Relaxed structures: Fe5Co

Films of Fe5Co with (010) faces were cut to different thicknesses. Each has the bulk's composition, and bare surfaces. Indices refer to the conventional cell of the ordered crystal (Cmmm). On the cubic axes of the simpler crystal in which Fe and Co aren't told apart, (010) is of the type {110}. The in-plane lattice was held at the bulk's, and all atoms relaxed.

Fe5Co (Cmmm), spin-polarized, relaxed in PBEsol (VASP):
{"group": "Cmmm", "cell": {"a": 2.791, "b": 11.899, "c": 3.958}, "sites": [["Co", "2a", 0, 0, 0], ["Fe", "2c", 0, 0.5, 0.5], ["Fe", "4i", 0, 0.3341, 0], ["Fe", "4j", 0, 0.1669, 0.5]]}

The (010) surface of Fe5Co (Cmmm), 6.0 Å film, spin-polarized, relaxed in PBEsol (VASP):
6
Lattice="3.9581 0 0 0 2.7905 0 0 0 16.9907" pbc="T T F"
Fe 0 0 6.537
Fe 1.979 1.395 6.515
Fe 1.979 0 8.495
Co 0 1.395 8.495
Fe 0 0 10.454
Fe 1.979 1.395 10.476

The (010) surface of Fe5Co (Cmmm), 12.0 Å film, spin-polarized, relaxed in PBEsol (VASP):
12
Lattice="3.9581 0 0 0 2.7905 0 0 0 22.9679" pbc="T T F"
Fe 1.979 1.395 6.538
Fe 0 0 6.557
Fe 1.979 0 8.501
Co 0 1.395 8.502
Fe 0 0 10.486
Fe 1.979 1.395 10.499
Fe 1.979 0 12.469
Fe 0 1.395 12.481
Co 0 0 14.466
Fe 1.979 1.395 14.467
Fe 1.979 0 16.43
Fe 0 1.395 16.411

The (010) surface of Fe5Co (Cmmm), 17.9 Å film, spin-polarized, relaxed in PBEsol (VASP):
18
Lattice="3.9581 0 0 0 2.7905 0 0 0 28.9451" pbc="T T F"
Fe 0 0 6.571
Fe 1.979 1.395 6.554
Fe 1.979 0 8.515
Co 0 1.395 8.518
Fe 0 0 10.5
Fe 1.979 1.395 10.512
Fe 1.979 0 12.486
Fe 0 1.395 12.498
Co 0 0 14.473
Fe 1.979 1.395 14.473
Fe 0 1.395 16.447
Fe 1.979 0 16.46
Fe 0 0 18.445
Fe 1.979 1.395 18.433
Fe 1.979 0 20.431
Co 0 1.395 20.427
Fe 0 0 22.374
Fe 1.979 1.395 22.391
